Relaxed structures: PtSi

Films of PtSi with (010) faces were cut to different thicknesses. Each has the bulk's composition, and bare surfaces. The in-plane lattice was held at the bulk's, and all atoms relaxed.

The (010) surface of PtSi (Pnma), 7.2 Å film, relaxed in PBEsol (GPAW):
16
Lattice="5.9398 0 0 0 5.5819 0 0 0 18.4144" pbc="T T F"
Si 2.581 0.996 6.515
Si 0.389 3.787 6.515
Pt 4.765 0.058 6.702
Pt 4.145 2.849 6.702
Pt 1.183 0.001 8.278
Si 5.452 1.76 8.322
Pt 1.787 2.792 8.278
Si 3.458 4.551 8.322
Si 2.482 1.031 10.092
Pt 4.153 2.79 10.137
Si 0.488 3.822 10.092
Pt 4.757 5.581 10.137
Pt 1.795 2.733 11.712
Pt 1.175 5.524 11.712
Si 5.55 1.795 11.899
Si 3.359 4.586 11.899
